Relaxed structures: TiTaSiGe

In TiTaSiGe, every Ti atom was replaced by V, Zr or Hf. Each began in the structure of TiTaSiGe, and the atoms and the lattice relaxed within its symmetry.

ZrTaSiGe (Pmmm), held on the lattice of TiTaSiGe, relaxed in PBE (VASP):
{"group": "Pmmm", "cell": {"a": 3.613, "b": 4.663, "c": 7.573}, "sites": [["Ge", "2t", 0.5, 0.5, 0.2529], ["Si", "2q", 0, 0, 0.2461], ["Ta", "1b", 0.5, 0, 0], ["Ta", "1g", 0, 0.5, 0.5], ["Zr", "1d", 0.5, 0, 0.5], ["Zr", "1e", 0, 0.5, 0]]}
